Relaxed structures: Sn

The outermost plane of Sn on both faces of a (100) film of Sn was replaced by Al, Si or Ge. The film has 6 atoms in its cell. They relaxed, at the in-plane lattice that an earlier step gave it.

A (100) film of Sn, about 9 Å thick, relaxed in PBEsol (VASP):
6
Lattice="3.1606 0 0 0 5.8112 0 0 0 18.8255" pbc="T T F"
Sn 1.661 0 6.63
Sn 2.29 2.906 6.63
Sn 3.08 0 9.413
Sn 0.87 2.906 9.413
Sn 1.661 0 12.195
Sn 2.29 2.906 12.195

A (100) film of Sn, about 9 Å thick, with Al for the outermost Sn, relaxed in PBEsol (VASP):
6
Lattice="3.1606 0 0 0 5.8112 0 0 0 18.5667" pbc="T T F"
Al 1.964 0 6.833
Al 1.986 2.906 6.833
Sn 0.375 0 9.283
Sn 0.415 2.906 9.283
Al 1.964 0 11.734
Al 1.986 2.906 11.734

A (100) film of Sn, about 9 Å thick, with Si for the outermost Sn, relaxed in PBEsol (VASP):
6
Lattice="3.1606 0 0 0 5.8112 0 0 0 18.5667" pbc="T T F"
Si 1.976 0 6.96
Si 1.975 2.906 6.96
Sn 0.396 0 9.283
Sn 0.394 2.906 9.283
Si 1.976 0 11.606
Si 1.975 2.906 11.606

A (100) film of Sn, about 9 Å thick, with Ge for the outermost Sn, relaxed in PBEsol (VASP):
6
Lattice="3.1606 0 0 0 5.8112 0 0 0 18.5667" pbc="T T F"
Ge 1.98 0 6.879
Ge 1.971 2.906 6.879
Sn 0.4 0 9.283
Sn 0.39 2.906 9.283
Ge 1.98 0 11.688
Ge 1.971 2.906 11.688
